Relaxed structures: Ba4PBiO

Films of Ba4PBiO with (100) faces were cut to different thicknesses. Each has the bulk's composition, and bare surfaces. Indices refer to the conventional cell of the ordered crystal (I4mm). The in-plane lattice was held at the bulk's, and all atoms relaxed.

The (100) surface of Ba4PBiO (I4mm), 5.1 Å film, relaxed in r2SCAN:
14
Lattice="18.3743 0 0 0 5.1788 0 0 0 15.5516" pbc="T T F"
Ba 6.529 0 5.351
O 7.088 2.589 5.726
Ba 1.758 2.589 5.988
Ba 9.463 2.589 6.467
Bi 3.595 0 7.248
Ba 15.317 0 7.457
P 17.535 2.589 7.592
P 8.347 0 7.959
Ba 6.13 2.589 8.095
Bi 12.782 2.589 8.304
Ba 0.276 0 9.084
Ba 10.946 0 9.564
O 16.275 0 9.825
Ba 15.716 2.589 10.2

The (100) surface of Ba4PBiO (I4mm), 5.1 Å film, relaxed in PBEsol:
14
Lattice="18.1533 0 0 0 5.1033 0 0 0 15.5516" pbc="T T F"
Ba 6.394 0 5.411
O 6.959 2.552 5.786
Ba 1.777 2.552 6.076
Ba 9.335 2.552 6.419
Bi 3.567 0 7.38
Ba 15.177 0 7.395
P 17.339 2.552 7.621
P 8.262 0 7.931
Ba 6.101 2.552 8.157
Bi 12.643 2.552 8.171
Ba 0.259 0 9.133
Ba 10.854 0 9.476
O 16.036 0 9.766
Ba 15.471 2.552 10.141

The (100) surface of Ba4PBiO (I4mm), 7.7 Å film, relaxed in r2SCAN:
21
Lattice="18.3743 0 0 0 5.1788 0 0 0 18.1032" pbc="T T F"
Ba 15.54 0 6.119
Ba 6.358 0 6.361
Bi 12.807 2.589 6.432
O 6.89 2.589 6.573
Ba 2.142 2.589 6.682
P 17.614 2.589 6.817
Ba 9.373 2.589 7.045
Bi 3.478 0 9.052
P 8.415 0 9.052
Ba 12.572 0 9.052
O 15.355 0 9.052
Ba 17.989 0 9.052
Ba 6.076 2.589 9.052
Ba 15.273 2.589 9.052
Ba 9.373 2.589 11.058
P 17.614 2.589 11.286
Ba 2.142 2.589 11.421
O 6.89 2.589 11.53
Ba 6.358 0 11.743
Bi 12.807 2.589 11.672
Ba 15.54 0 11.984

The (100) surface of Ba4PBiO (I4mm), 7.7 Å film, relaxed in PBEsol:
21
Lattice="18.1533 0 0 0 5.1033 0 0 0 18.1032" pbc="T T F"
Ba 15.394 0 6.184
Ba 6.246 0 6.377
Bi 12.656 2.552 6.494
O 6.792 2.552 6.599
Ba 2.144 2.552 6.717
P 17.402 2.552 6.853
Ba 9.228 2.552 7.086
Bi 3.427 0 9.052
P 8.265 0 9.052
Ba 12.435 0 9.052
O 15.202 0 9.052
Ba 17.815 0 9.052
Ba 5.975 2.552 9.052
Ba 15.108 2.552 9.052
Ba 9.228 2.552 11.017
P 17.402 2.552 11.25
Ba 2.144 2.552 11.386
O 6.792 2.552 11.504
Bi 12.656 2.552 11.609
Ba 6.246 0 11.727
Ba 15.394 0 11.919

The (100) surface of Ba4PBiO (I4mm), 10.2 Å film, relaxed in r2SCAN:
28
Lattice="18.3743 0 0 0 5.1788 0 0 0 20.6548" pbc="T T F"
Ba 6.446 0 5.81
O 6.98 2.589 5.966
Ba 1.987 2.589 6.438
Ba 9.43 2.589 6.589
Ba 15.473 0 6.876
Bi 12.86 2.589 7.233
P 17.628 2.589 7.491
Bi 3.574 0 8.149
P 8.494 0 8.384
Ba 6.173 2.589 8.463
Ba 11.758 0 9.293
Ba 18.264 0 9.426
O 15.73 0 9.53
Ba 15.336 2.589 9.672
Ba 6.149 0 10.983
O 6.542 2.589 11.125
Ba 9.077 2.589 11.228
Ba 2.571 2.589 11.362
Ba 15.36 0 12.192
P 17.681 2.589 12.271
Bi 12.761 2.589 12.506
P 8.44 0 13.164
Bi 3.673 0 13.422
Ba 6.286 2.589 13.778
Ba 0.243 0 14.066
Ba 11.174 0 14.217
O 16.167 0 14.688
Ba 15.633 2.589 14.845

The (100) surface of Ba4PBiO (I4mm), 10.2 Å film, relaxed in PBEsol:
28
Lattice="18.1533 0 0 0 5.1033 0 0 0 20.6548" pbc="T T F"
Ba 6.35 0 5.841
O 6.898 2.552 6.004
Ba 1.959 2.552 6.481
Ba 9.317 2.552 6.619
Ba 15.31 0 6.977
Bi 12.702 2.552 7.339
P 17.432 2.552 7.593
Bi 3.519 0 8.173
P 8.368 0 8.377
Ba 6.095 2.552 8.464
Ba 11.582 0 9.366
Ba 18.072 0 9.491
O 15.566 0 9.553
Ba 15.157 2.552 9.735
Ba 6.081 0 10.92
O 6.489 2.552 11.101
Ba 8.995 2.552 11.164
Ba 2.506 2.552 11.289
Ba 15.171 0 12.191
P 17.444 2.552 12.278
Bi 12.596 2.552 12.482
P 8.355 0 13.062
Bi 3.625 0 13.316
Ba 6.233 2.552 13.678
Ba 0.24 0 14.036
Ba 11.036 0 14.174
O 15.974 0 14.651
Ba 15.427 2.552 14.814

The (100) surface of Ba4PBiO (I4mm), 12.8 Å film, relaxed in r2SCAN:
35
Lattice="18.3743 0 0 0 5.1788 0 0 0 23.2064" pbc="T T F"
Ba 15.553 0 6.187
Ba 6.443 0 6.3
O 6.933 2.589 6.535
Bi 12.815 2.589 6.464
Ba 2.233 2.589 6.593
P 17.713 2.589 6.917
Ba 9.378 2.589 7.162
Bi 3.526 0 8.818
O 15.548 0 8.906
P 8.472 0 9.03
Ba 12.153 0 8.974
Ba 18.153 0 9.021
Ba 6.106 2.589 8.988
Ba 15.28 2.589 8.966
Ba 6.234 0 11.603
Ba 15.443 0 11.603
Ba 2.372 2.589 11.603
O 6.574 2.589 11.603
Ba 9.167 2.589 11.603
Bi 12.689 2.589 11.603
P 17.648 2.589 11.603
P 8.472 0 14.176
Ba 12.153 0 14.233
Ba 18.153 0 14.185
Ba 6.106 2.589 14.218
Ba 15.28 2.589 14.24
O 15.548 0 14.301
Bi 3.526 0 14.389
Ba 9.378 2.589 16.044
P 17.713 2.589 16.29
Ba 2.233 2.589 16.614
O 6.933 2.589 16.671
Bi 12.815 2.589 16.743
Ba 6.443 0 16.906
Ba 15.553 0 17.019

The (100) surface of Ba4PBiO (I4mm), 12.8 Å film, relaxed in PBEsol:
35
Lattice="18.1533 0 0 0 5.1033 0 0 0 23.2064" pbc="T T F"
Ba 15.393 0 6.279
Ba 6.366 0 6.372
Bi 12.674 2.552 6.536
O 6.871 2.552 6.598
Ba 2.218 2.552 6.663
P 17.504 2.552 7.007
Ba 9.268 2.552 7.256
Bi 3.477 0 8.856
O 15.381 0 8.928
Ba 11.995 0 9.009
Ba 6.022 2.552 9.023
Ba 15.085 2.552 9.016
P 8.34 0 9.073
Ba 17.948 0 9.08
Ba 6.127 0 11.603
Ba 15.267 0 11.603
Ba 2.334 2.552 11.603
O 6.493 2.552 11.603
Ba 9.04 2.552 11.603
Bi 12.522 2.552 11.603
P 17.414 2.552 11.603
P 8.34 0 14.133
Ba 17.948 0 14.127
Ba 11.995 0 14.197
Ba 6.022 2.552 14.184
Ba 15.085 2.552 14.19
O 15.381 0 14.279
Bi 3.477 0 14.35
Ba 9.268 2.552 15.95
P 17.504 2.552 16.199
Ba 2.218 2.552 16.543
O 6.871 2.552 16.609
Bi 12.674 2.552 16.67
Ba 6.366 0 16.834
Ba 15.393 0 16.927
